Relaxed structures: Bi4TeSe

In Bi4TeSe, every Bi atom was replaced by Y or Sb. Each began in the structure of Bi4TeSe, and the atoms and the lattice relaxed within its symmetry.

Sb4TeSe (P-3m1), held on the lattice of Bi4TeSe, relaxed in PBEsol (VASP):
{"group": "P-3m1", "cell": {"a": 4.253, "c": 24.268}, "sites": [["Sb", "2c", 0, 0, 0.1194], ["Sb", "2d", "1/3", "2/3", 0.0526], ["Sb", "2d", "1/3", "2/3", 0.2778], ["Sb", "2d", "1/3", "2/3", 0.5329], ["Se", "2d", "1/3", "2/3", 0.79], ["Te", "2c", 0, 0, 0.3533]]}
